Relaxed structures: Cd2AsCl

In Cd2AsCl, every As atom was replaced by P, Sb or Bi. Each began in the structure of Cd2AsCl, and the atoms and the lattice relaxed within its symmetry.

Cd2PCl (R3m), relaxed in PBE+D3(BJ):
{"group": "R3m", "cell": {"a": 4.31, "c": 20.565}, "sites": [["Cd", "3a", 0, 0, 0.5148], ["Cd", "3a", 0, 0, 0.9774], ["Cl", "3a", 0, 0, 0.1239], ["P", "3a", 0, 0, 0.6339]]}

Cd2PCl (R3m), held on the lattice of Cd2AsCl, relaxed in PBE+D3(BJ):
{"group": "R3m", "cell": {"a": 4.453, "c": 20.407}, "sites": [["Cd", "3a", 0, 0, 0.0238], ["Cd", "3a", 0, 0, 0.486], ["Cl", "3a", 0, 0, 0.8746], ["P", "3a", 0, 0, 0.3656]]}
